Relaxed structures: Sc2FeCo3

In Sc2FeCo3, every Fe atom was replaced by Al or Cr. Each began in the structure of Sc2FeCo3, and the atoms and the lattice relaxed within its symmetry.

Sc2FeCo3 (R-3m), spin-polarized, relaxed in r2SCAN (our DFT code):
{"group": "R-3m", "cell": {"a": 4.969, "c": 11.699}, "sites": [["Co", "9d", 0, 0.5, 0.5], ["Fe", "3a", 0, 0, 0], ["Sc", "6c", 0, 0, 0.3735]]}

Sc2FeCo3 (R-3m), spin-polarized, relaxed in AM05 (VASP):
{"group": "R-3m", "cell": {"a": 4.867, "c": 11.405}, "sites": [["Co", "9d", 0, 0.5, 0.5], ["Fe", "3a", 0, 0, 0], ["Sc", "6c", 0, 0, 0.3739]]}

Sc2FeCo3 (R-3m), spin-polarized, relaxed in HSE06 (our DFT code):
{"group": "R-3m", "cell": {"a": 5.037, "c": 11.974}, "sites": [["Co", "9d", 0, 0.5, 0.5], ["Fe", "3a", 0, 0, 0], ["Sc", "6c", 0, 0, 0.3759]]}

Sc2AlCo3 (R-3m), relaxed in AM05 (VASP):
{"group": "R-3m", "cell": {"a": 5.005, "c": 11.385}, "sites": [["Al", "3a", 0, 0, 0], ["Co", "9d", 0, 0.5, 0.5], ["Sc", "6c", 0, 0, 0.3744]]}

Sc2AlCo3 (R-3m), relaxed in HSE06 (our DFT code) (doubtful: it relaxed to a cell whose proportions differ from the given one's by over 8%):
{"group": "R-3m", "cell": {"a": 5.176, "c": 10.765}, "sites": [["Al", "3a", 0, 0, 0], ["Co", "9d", 0, 0.5, 0.5], ["Sc", "6c", 0, 0, 0.366]]}

Sc2CrCo3 (R-3m), relaxed in PBEsol (our DFT code):
{"group": "R-3m", "cell": {"a": 4.959, "c": 11.098}, "sites": [["Co", "9d", 0, 0.5, 0.5], ["Cr", "3a", 0, 0, 0], ["Sc", "6c", 0, 0, 0.3731]]}

Sc2CrCo3 (R-3m), relaxed in AM05 (VASP):
{"group": "R-3m", "cell": {"a": 4.955, "c": 11.078}, "sites": [["Co", "9d", 0, 0.5, 0.5], ["Cr", "3a", 0, 0, 0], ["Sc", "6c", 0, 0, 0.3731]]}

Sc2CrCo3 (R-3m), relaxed in HSE06 (our DFT code):
{"group": "R-3m", "cell": {"a": 5.074, "c": 10.762}, "sites": [["Co", "9d", 0, 0.5, 0.5], ["Cr", "3a", 0, 0, 0], ["Sc", "6c", 0, 0, 0.3687]]}

Sc2AlCo3 (R-3m), held on the lattice of Sc2FeCo3, relaxed in r2SCAN (our DFT code):
{"group": "R-3m", "cell": {"a": 4.969, "c": 11.7}, "sites": [["Al", "3a", 0, 0, 0], ["Co", "9d", 0, 0.5, 0.5], ["Sc", "6c", 0, 0, 0.3768]]}

Sc2AlCo3 (R-3m), held on the lattice of Sc2FeCo3, relaxed in PBEsol (our DFT code):
{"group": "R-3m", "cell": {"a": 4.882, "c": 11.446}, "sites": [["Al", "3a", 0, 0, 0], ["Co", "9d", 0, 0.5, 0.5], ["Sc", "6c", 0, 0, 0.3768]]}

Sc2AlCo3 (R-3m), held on the lattice of Sc2FeCo3, relaxed in AM05 (VASP):
{"group": "R-3m", "cell": {"a": 4.867, "c": 11.408}, "sites": [["Al", "3a", 0, 0, 0], ["Co", "9d", 0, 0.5, 0.5], ["Sc", "6c", 0, 0, 0.3767]]}

Sc2AlCo3 (R-3m), held on the lattice of Sc2FeCo3, relaxed in HSE06 (our DFT code):
{"group": "R-3m", "cell": {"a": 5.037, "c": 11.975}, "sites": [["Al", "3a", 0, 0, 0], ["Co", "9d", 0, 0.5, 0.5], ["Sc", "6c", 0, 0, 0.3767]]}
